Relaxed structures: InP

In InP, every P atom was replaced by N or As. Each began in the structure of InP, and the atoms and the lattice relaxed within its symmetry.

InAs (P63mc), held on the lattice of InP, relaxed in r2SCAN (VASP):
{"group": "P6_3mc", "cell": {"a": 4.167, "c": 6.84}, "sites": [["As", "2b", "1/3", "2/3", 0.3745], ["In", "2b", "1/3", "2/3", 0.0004]]}

InAs (P63mc), held on the lattice of InP, relaxed in r2SCAN+D3(BJ) (GPAW):
{"group": "P6_3mc", "cell": {"a": 4.148, "c": 6.812}, "sites": [["As", "2b", "1/3", "2/3", 0.3745], ["In", "2b", "1/3", "2/3", 0.0004]]}
